NbGe2Sb (P3m1)

NbGe2Sb was modelled from VGe2Sb (P3m1; itself made from SiC by substitution) by replacing V by Nb.

How was it computed?
r2SCAN+D3(BJ): meta-GGA DFT (VASP), gave the structure
rev-vdW-DF2: plane-wave DFT (VASP), relaxed for itself

Computing times, on virtual CPUs of a shared Intel Xeon server
Method | k-points | One run
r2SCAN+D3(BJ) (VASP) | 10×10×2 | 3.5 min on 8 CPUs
rev-vdW-DF2 (VASP) | 10×10×2 | 2.9 min on 12 CPUs
rSCAN (VASP) | 10×10×2 | 16 min on 2 CPUs
One run is the wall time to compute the 12-atom cell from scratch, at fixed geometry with those k-points, plus any analysis of its bands, orbitals and charges, which differs between methods.

A machine-learned potential finds that this structure, once disturbed, distorts and gains at least 222 meV per atom. The density of states is a broadened average over interpolated bands, and can be 20% or more from the value at the Fermi level itself.

What does the calculation predict?
Method | Formation energy (eV/atom) | Volume per atom (Å³) | Density of states within 0.4 eV of E_F (states/eV per atom)
r2SCAN+D3(BJ) | 0.283 | 24.32 | 0.47
rev-vdW-DF2 | 0.272 | 24.61 | 0.57

It has no band gap in r2SCAN+D3(BJ), and the states at the Fermi level are mainly Nb d and Ge p.

What is known of its stability?
In r2SCAN+D3(BJ) it is unstable against its elements.

Where are the atoms?
The crystal is trigonal (P3m1). Its primitive cell in extended XYZ format, in Å:
12
Lattice="4.0578 0 0 -2.0289 3.5142 0 0 0 20.4662" pbc="T T T"
Nb 2.029 1.171 7.666
Nb 0 0 9.261
Nb 0 0 1.356
Ge 0 0 19.059
Ge 0 0 6.459
Ge 0 2.343 14.242
Ge 2.029 1.171 4.979
Ge 2.029 1.171 10.314
Ge 0 2.343 0.272
Sb 0 2.343 17.654
Sb 2.029 1.171 12.967
Sb 0 2.343 3.14